Trigonal Mg4Rh2PtAu from first principles

The starting structure is a calculated one from the Alexandria database (agm004790568).

Our DFT code relaxed the cell in r2SCAN, with our DFT code's soft PAW datasets, plane waves to 500 eV, Gaussian smearing of 0.1 eV. A copy was also relaxed with PBEsol (our DFT code) and the machine-learned potential MACE-MPA-0.

Computing times, on virtual CPUs of a shared AMD EPYC server
Method | k-points | One run
r2SCAN (our DFT code) | 9×9×9 | 57 s on 1 CPU
r2SCAN (VASP) | 9×9×9 | not given
PBEsol (our DFT code) | 9×9×9 | 41 s on 1 CPU
r2SCAN+SOC (our DFT code) | 9×9×9 | 72 s on 2 CPUs
HSE06 (our DFT code) | 9×9×9 | 45 s on 12 CPUs
MACE-MPA-0 | n/a | under 1 s on 1 CPU
PBEsol+DMFT (w2dynamics) | 10×10×10 | not given
One run is the wall time to compute the 8-atom cell from scratch, at fixed geometry with those k-points, plus any analysis of its bands, orbitals and charges, which differs between methods. DMFT's k-points and times are for primitive cells, which can have fewer atoms, and one run covers its bands and all the iterations of its loop.

The density of states is a broadened average over interpolated bands, and can be 20% or more from the value at the Fermi level itself.

The crystal is trigonal (R-3m). Its primitive cell in POSCAR format:
Mg4Rh2PtAu
1.0
-4.4247 0 0
-2.2124 -3.8319 0
2.2124 1.2773 7.2256
Mg Rh Pt Au
4 2 1 1
Direct
0.1229 0.1229 0.3687
0.8771 0.8771 0.6313
0.373 0.373 0.1189
0.627 0.627 0.8811
0.2491 0.2491 0.7472
0.7509 0.7509 0.2528
0 0 0
0.5 0.5 0.5

Property | r2SCAN | PBEsol | MACE-MPA-0
Formation energy (eV/atom) | −0.665 | −0.592 | −0.632
Volume per atom (Å³) | 15.31 | 15.19 | 15.84
Bulk modulus (GPa) | n/a | 124 | 109
Density of states at E_F (states/eV per atom) | 0.16 | 0.18 | n/a
Shear modulus (GPa) | n/a | 63 | 42
Debye temperature from elasticity (K) | n/a | 345 | 286
Highest phonon at Γ (cm⁻¹) | n/a | 317 | 284

It has no band gap in r2SCAN. It has none in HSE06 either. Dynamical mean-field theory (PBEsol+DMFT in w2dynamics; U = 4.5 eV and J = 0.67 eV on Rh d) describes the paramagnet at 600 K. Such results depend on U and J. The paramagnet is a Fermi liquid. It has a mass enhancement of 1.0 and no large unscreened d moment.

At 0 K, PBEsol finds no imaginary vibration at the zone centre.